Relaxed structures: AuCuSnBi

Films of AuCuSnBi with (11-20) faces were cut to different thicknesses. Each has the bulk's composition, and bare surfaces. The in-plane lattice was held at the bulk's, and all atoms relaxed.

The (11-20) surface of AuCuSnBi (P3m1), 4.4 Å film, relaxed in PBE:
8
Lattice="5.3845 0 0 0 7.6921 0 0 0 15.2207" pbc="T T F"
Bi 1.565 6.133 6.243
Sn 3.859 1.595 6.564
Au 0.008 3.826 7.048
Cu 2.644 3.829 7.003
Au 0.008 7.672 8.172
Cu 2.644 7.675 8.218
Sn 3.859 5.442 8.657
Bi 1.565 2.287 8.978
